Relaxed structures: Sn5Se4

One point defect at a time was put into Sn5Se4: Se vacancy (site 1 of 2); Sn vacancy (next to 3 Se and 3 Sn); Se interstitial. The perfect cell has 36 atoms. Its lattice was held, and the atoms relaxed.

Sn5Se4 (P21/c), relaxed in PBEsol:
{"group": "P2_1/c", "cell": {"a": 7.368, "b": 5.676, "c": 12.135, "beta": 102.13}, "sites": [["Se", "4e", 0.0999, 0.6321, 0.8583], ["Se", "4e", 0.459, 0.0673, 0.8405], ["Sn", "2a", 0, 0, 0], ["Sn", "4e", 0.2043, 0.6653, 0.1814], ["Sn", "4e", 0.3417, 0.1995, 0.5053]]}

A neutral Se vacancy (site 1 of 2) in Sn5Se4 (P21/c), 36-atom cell, relaxed in PBEsol:
35
Lattice="-7.3677 5.6763 0.0145 -7.3677 -5.6763 0.0145 4.8409 0 11.8547" pbc="T T T"
Sn -12.092 1.707 0.106
Sn -4.618 1.524 0.244
Se -8.423 -3.636 1.646
Se -8.373 2.114 1.64
Se -11.053 -0.4 1.872
Se -3.705 -0.446 1.91
Sn -6.343 3.901 2.109
Sn -6.384 -1.837 2.197
Sn -9.628 0.989 3.753
Sn -2.285 1.046 3.876
Se -4.836 2.452 3.895
Se -4.901 -3.27 3.985
Se -7.601 -0.762 4.319
Se -0.14 -0.713 4.254
Sn -3.71 -1.212 5.743
Sn -3.772 4.488 5.75
Sn -6.033 1.126 5.94
Sn -8.485 2.912 5.859
Sn -6.094 -4.428 6.108
Sn -8.6 -2.735 6.305
Se -9.654 0.664 7.602
Se -2.438 0.712 7.637
Se -5.074 -2.309 7.764
Se -5.092 3.289 7.763
Sn -0.239 -0.926 8.095
Sn -8.5 -1.262 9.023
Sn -3.598 -3.715 9.536
Sn -3.817 1.823 9.663
Se -6.224 0.273 9.896
Se 1.312 0.397 9.917
Se -1.388 -2.125 10.173
Sn -4.946 -1.681 11.733
Sn 2.445 -1.718 11.741
Sn -2.499 -5.549 11.771
Sn -2.402 0.038 11.781

A neutral Sn vacancy (next to 3 Se and 3 Sn) in Sn5Se4 (P21/c), 36-atom cell, relaxed in PBEsol:
35
Lattice="-7.3677 5.6763 0.0145 -7.3677 -5.6763 0.0145 4.8409 0 11.8547" pbc="T T T"
Sn -4.887 1.562 0.081
Sn -0.184 0.059 0.176
Sn -12.361 1.616 0.295
Se -8.462 2.092 1.543
Se -8.612 -3.543 1.711
Se -3.81 -0.509 1.887
Se -11.197 -0.407 1.966
Sn -6.317 3.726 2.129
Sn -6.283 -1.975 2.278
Sn -9.77 1.173 3.671
Sn -2.244 0.849 3.822
Se -4.736 2.27 4
Se -7.605 -0.383 4.139
Se 0.137 -0.823 4.409
Se -5.476 -3.089 4.67
Sn -4.551 4.715 5.304
Sn -7.978 -2.682 5.557
Sn -8.594 2.813 5.984
Sn -5.955 1.164 6.149
Sn -3.717 -1.073 6.203
Se -9.737 0.565 7.387
Se -1.934 0.771 7.49
Se -4.891 3.279 7.707
Sn -7.585 -1.009 8.139
Sn -0.202 -1.193 8.252
Se -4.766 -2.115 8.437
Sn -3.306 1.77 9.53
Sn -3.368 -4.067 9.554
Se 1.244 0.415 9.867
Se -6.301 0.601 10.004
Se -1.454 3.607 10.224
Se -1.461 -2.218 10.323
Sn -5.247 -1.529 11.517
Sn 2.223 -1.738 11.675
Sn -2.599 -0.12 11.861

A neutral Se interstitial in Sn5Se4 (P21/c), 36-atom cell, relaxed in PBEsol:
37
Lattice="-7.3677 5.6763 0.0145 -7.3677 -5.6763 0.0145 4.8409 0 11.8547" pbc="T T T"
Sn -0.113 0.016 0.085
Sn -7.694 -0.171 0.2
Sn -5.192 1.527 0.306
Se -8.665 2.232 1.448
Se -8.545 -3.596 1.653
Se -11.365 -0.384 1.698
Se -3.833 -0.462 1.909
Sn -6.208 -1.992 2.187
Sn -6.327 3.794 2.157
Se -9.394 -0.906 3.261
Sn -2.348 0.961 3.763
Sn -9.434 1.622 3.839
Se -4.675 -3.478 4.016
Se -4.881 2.354 4.113
Se -0.159 -0.777 4.287
Se -7.042 -0.912 4.52
Sn -3.657 4.306 5.828
Sn -3.714 -1.218 5.901
Sn -1.054 2.659 5.921
Sn -5.9 -4.869 6.01
Sn -8.426 2.914 6.177
Sn -5.942 1.26 6.359
Se -9.591 0.65 7.52
Se -2.351 0.714 7.588
Se -4.969 -2.532 7.848
Se -4.967 3.309 8.086
Sn -7.663 -1.17 8.17
Sn -0.116 -0.775 8.232
Sn -3.427 -3.889 9.597
Sn -3.509 1.74 9.748
Se -6.211 0.373 9.871
Se 1.105 0.701 10.085
Se -1.527 -2.017 10.185
Se -1.522 3.524 10.312
Sn -5.398 -1.801 11.565
Sn 2.147 -1.522 11.56
Sn -7.495 1.8 11.78
